Relaxed structures: HfC

One point defect at a time was put into HfC: Hf vacancy; N interstitial. The perfect cell has 54 atoms. Its lattice was held, and the atoms relaxed.

A neutral Hf vacancy in HfC (Fm-3m), 54-atom cell, relaxed in r2SCAN (VASP) (doubtful: the cell's symmetry or starting geometry may have kept it from a lower structure):
{"group": "Fm-3m", "cell": {"a": 13.902}, "sites": [["C", "4b", 0, 0, 0.5], ["C", "24e", 0, 0, 0.1741], ["C", "32f", 0.1662, 0.1662, 0.1662], ["C", "48i", 0, 0.1665, 0.3335], ["Hf", "24e", 0, 0, 0.3327], ["Hf", "32f", 0.1666, 0.1666, 0.3334], ["Hf", "48h", 0, 0.1649, 0.1649]]}

A neutral Hf vacancy in HfC (Fm-3m), 54-atom cell, relaxed in PBEsol (VASP) (doubtful: the cell's symmetry or starting geometry may have kept it from a lower structure):
{"group": "Fm-3m", "cell": {"a": 13.815}, "sites": [["C", "4b", 0, 0, 0.5], ["C", "24e", 0, 0, 0.1731], ["C", "32f", 0.1662, 0.1662, 0.1662], ["C", "48i", 0, 0.1666, 0.3334], ["Hf", "24e", 0, 0, 0.3328], ["Hf", "32f", 0.1666, 0.1666, 0.3334], ["Hf", "48h", 0, 0.1651, 0.1651]]}

A neutral N interstitial in HfC (Fm-3m), 54-atom cell, relaxed in r2SCAN (VASP):
{"group": "I4mm", "cell": {"a": 9.83, "c": 13.902}, "sites": [["C", "2a", 0, 0, 0.1765], ["C", "2a", 0, 0, 0.4945], ["C", "2a", 0, 0, 0.7926], ["C", "8c", 0.1671, 0.1671, 0.0047], ["C", "8c", 0.1676, 0.1676, 0.6661], ["C", "8c", 0.1683, 0.1683, 0.3355], ["C", "8d", 0, 0.3305, 0.8359], ["C", "8d", 0, 0.3339, 0.5017], ["C", "8d", 0, 0.334, 0.1698], ["Hf", "2a", 0, 0, 0.0222], ["Hf", "2a", 0, 0, 0.336], ["Hf", "2a", 0, 0, 0.6495], ["Hf", "8c", 0.1683, 0.1683, 0.5009], ["Hf", "8c", 0.1683, 0.1683, 0.1709], ["Hf", "8c", 0.1708, 0.1708, 0.8357], ["Hf", "8d", 0, 0.3337, 0.6682], ["Hf", "8d", 0, 0.3338, 0.0033], ["Hf", "8d", 0, 0.3344, 0.3358], ["N", "2a", 0, 0, 0.8806]]}

A neutral N interstitial in HfC (Fm-3m), 54-atom cell, relaxed in PBEsol (VASP):
{"group": "I4mm", "cell": {"a": 9.769, "c": 13.815}, "sites": [["C", "2a", 0, 0, 0.1771], ["C", "2a", 0, 0, 0.4941], ["C", "2a", 0, 0, 0.7922], ["C", "8c", 0.1669, 0.1669, 0.0046], ["C", "8c", 0.1674, 0.1674, 0.6662], ["C", "8c", 0.1681, 0.1681, 0.3355], ["C", "8d", 0, 0.3308, 0.8358], ["C", "8d", 0, 0.3338, 0.5017], ["C", "8d", 0, 0.3339, 0.1698], ["Hf", "2a", 0, 0, 0.0226], ["Hf", "2a", 0, 0, 0.3361], ["Hf", "2a", 0, 0, 0.6489], ["Hf", "8c", 0.1683, 0.1683, 0.5007], ["Hf", "8c", 0.1683, 0.1683, 0.1711], ["Hf", "8c", 0.1702, 0.1702, 0.8357], ["Hf", "8d", 0, 0.3337, 0.6682], ["Hf", "8d", 0, 0.3338, 0.0033], ["Hf", "8d", 0, 0.3343, 0.3358], ["N", "2a", 0, 0, 0.8809]]}
